Relaxed structures: TiTe2

Hydrostatic pressure was applied to TiTe2. The atoms and the lattice relaxed at each pressure.

TiTe2 (P-3m1), relaxed in optB88-vdW (CP2K):
{"group": "P-3m1", "cell": {"a": 3.822, "c": 6.688}, "sites": [["Te", "2d", "1/3", "2/3", 0.256], ["Ti", "1a", 0, 0, 0]]}

TiTe2 (P-3m1), at 1 GPa, relaxed in PBE+D3(BJ) (VASP):
{"group": "P-3m1", "cell": {"a": 3.672, "c": 6.313}, "sites": [["Te", "2d", "1/3", "2/3", 0.2745], ["Ti", "1a", 0, 0, 0]]}

TiTe2 (P-3m1), at 1 GPa, relaxed in optB88-vdW (CP2K):
{"group": "P-3m1", "cell": {"a": 3.797, "c": 6.572}, "sites": [["Te", "2d", "1/3", "2/3", 0.2607], ["Ti", "1a", 0, 0, 0]]}

TiTe2 (P-3m1), at 2 GPa, relaxed in PBE+D3(BJ) (VASP):
{"group": "P-3m1", "cell": {"a": 3.65, "c": 6.265}, "sites": [["Te", "2d", "1/3", "2/3", 0.2769], ["Ti", "1a", 0, 0, 0]]}

TiTe2 (P-3m1), at 2 GPa, relaxed in optB88-vdW (CP2K):
{"group": "P-3m1", "cell": {"a": 3.774, "c": 6.489}, "sites": [["Te", "2d", "1/3", "2/3", 0.2642], ["Ti", "1a", 0, 0, 0]]}

TiTe2 (P-3m1), at 4 GPa, relaxed in PBE+D3(BJ) (VASP):
{"group": "P-3m1", "cell": {"a": 3.611, "c": 6.192}, "sites": [["Te", "2d", "1/3", "2/3", 0.2805], ["Ti", "1a", 0, 0, 0]]}

TiTe2 (P-3m1), at 4 GPa, relaxed in optB88-vdW (CP2K):
{"group": "P-3m1", "cell": {"a": 3.731, "c": 6.373}, "sites": [["Te", "2d", "1/3", "2/3", 0.2694], ["Ti", "1a", 0, 0, 0]]}
